Relaxed structures: Sn6Ge7Pb3

Hydrostatic pressure was applied to Sn6Ge7Pb3. The atoms and the lattice relaxed at each pressure.

Sn6Ge7Pb3 (Pm), at 1 GPa, relaxed in r2SCAN (VASP):
{"group": "Pm", "cell": {"a": 7.593, "b": 4.366, "c": 14.541, "beta": 90.27}, "sites": [["Ge", "1a", 0.0086, 0, 0.0778], ["Ge", "1a", 0.6682, 0, 0.6585], ["Ge", "1a", 0.6734, 0, 0.8306], ["Ge", "1a", 0.9991, 0, 0.6125], ["Ge", "1b", 0.1651, 0.5, 0.6593], ["Ge", "1b", 0.1662, 0.5, 0.8307], ["Ge", "1b", 0.4999, 0.5, 0.61], ["Pb", "1b", 0.4912, 0.5, 0.0787], ["Pb", "1b", 0.8347, 0.5, 0.3474], ["Pb", "1b", 0.8479, 0.5, 0.1452], ["Sn", "1a", 0.0004, 0, 0.4332], ["Sn", "1a", 0.0061, 0, 0.8949], ["Sn", "1a", 0.3154, 0, 0.1581], ["Sn", "1a", 0.3263, 0, 0.352], ["Sn", "1b", 0.4968, 0.5, 0.4276], ["Sn", "1b", 0.5007, 0.5, 0.8834]]}

Sn6Ge7Pb3 (Pm), at 1 GPa, relaxed in PBEsol (GPAW):
{"group": "Pm", "cell": {"a": 7.548, "b": 4.344, "c": 14.476, "beta": 90.28}, "sites": [["Ge", "1a", 0.009, 0, 0.0781], ["Ge", "1a", 0.6679, 0, 0.6582], ["Ge", "1a", 0.6743, 0, 0.8309], ["Ge", "1a", 0.9987, 0, 0.6131], ["Ge", "1b", 0.1645, 0.5, 0.6581], ["Ge", "1b", 0.1651, 0.5, 0.8302], ["Ge", "1b", 0.5002, 0.5, 0.6114], ["Pb", "1b", 0.4902, 0.5, 0.0775], ["Pb", "1b", 0.8349, 0.5, 0.3464], ["Pb", "1b", 0.847, 0.5, 0.1449], ["Sn", "1a", 0.0066, 0, 0.8951], ["Sn", "1a", 0.3165, 0, 0.159], ["Sn", "1a", 0.3269, 0, 0.3525], ["Sn", "1a", 0.9998, 0, 0.4335], ["Sn", "1b", 0.4978, 0.5, 0.4289], ["Sn", "1b", 0.5004, 0.5, 0.8824]]}

Sn6Ge7Pb3 (Pm), at 2 GPa, relaxed in r2SCAN (VASP):
{"group": "Pm", "cell": {"a": 7.542, "b": 4.336, "c": 14.463, "beta": 90.29}, "sites": [["Ge", "1a", 0.0089, 0, 0.0779], ["Ge", "1a", 0.6682, 0, 0.6587], ["Ge", "1a", 0.6745, 0, 0.8308], ["Ge", "1a", 0.9986, 0, 0.6126], ["Ge", "1b", 0.1648, 0.5, 0.6589], ["Ge", "1b", 0.1664, 0.5, 0.8303], ["Ge", "1b", 0.5, 0.5, 0.6106], ["Pb", "1b", 0.4891, 0.5, 0.0782], ["Pb", "1b", 0.8351, 0.5, 0.3461], ["Pb", "1b", 0.8464, 0.5, 0.1443], ["Sn", "1a", 0.0071, 0, 0.8951], ["Sn", "1a", 0.3153, 0, 0.1592], ["Sn", "1a", 0.3266, 0, 0.3528], ["Sn", "1a", 0.9996, 0, 0.4332], ["Sn", "1b", 0.4984, 0.5, 0.4282], ["Sn", "1b", 0.5011, 0.5, 0.883]]}

Sn6Ge7Pb3 (Pm), at 2 GPa, relaxed in PBEsol (GPAW):
{"group": "Pm", "cell": {"a": 7.48, "b": 4.316, "c": 14.392, "beta": 90.37}, "sites": [["Ge", "1a", 0.0102, 0, 0.0797], ["Ge", "1a", 0.6685, 0, 0.6608], ["Ge", "1a", 0.6797, 0, 0.8336], ["Ge", "1a", 0.9969, 0, 0.6131], ["Ge", "1b", 0.1651, 0.5, 0.6555], ["Ge", "1b", 0.1657, 0.5, 0.8277], ["Ge", "1b", 0.5033, 0.5, 0.6123], ["Pb", "1b", 0.4719, 0.5, 0.0754], ["Pb", "1b", 0.8346, 0.5, 0.1371], ["Pb", "1b", 0.8415, 0.5, 0.3388], ["Sn", "1a", 0.0135, 0, 0.8967], ["Sn", "1a", 0.3147, 0, 0.1661], ["Sn", "1a", 0.3285, 0, 0.3593], ["Sn", "1a", 0.9941, 0, 0.4333], ["Sn", "1b", 0.5016, 0.5, 0.8807], ["Sn", "1b", 0.5102, 0.5, 0.4297]]}
